Relaxed structures: SnS2

In SnS2, every S atom was replaced by Se or Te. Each began in the structure of SnS2, and the atoms and the lattice relaxed within its symmetry.

SnS2 (Fd-3m), relaxed in LDA:
{"group": "Fd-3m", "origin": 2, "cell": {"a": 10.246}, "sites": [["S", "32e", 0.0006, 0.0006, 0.2494], ["Sn", "16c", 0, 0, 0]]}

SnSe2 (Fd-3m), relaxed in LDA:
{"group": "Fd-3m", "origin": 2, "cell": {"a": 10.696}, "sites": [["Se", "32e", 0.0019, 0.0019, 0.7481], ["Sn", "16c", 0, 0, 0]]}

SnTe2 (Fd-3m), relaxed in LDA:
{"group": "Fd-3m", "origin": 2, "cell": {"a": 11.239}, "sites": [["Sn", "16c", 0, 0, 0], ["Te", "32e", 0.0127, 0.0127, 0.7373]]}

SnSe2 (Fd-3m), held on the lattice of SnS2, relaxed in LDA:
{"group": "Fd-3m", "origin": 2, "cell": {"a": 10.247}, "sites": [["Se", "32e", 0.0088, 0.0088, 0.7412], ["Sn", "16c", 0, 0, 0]]}
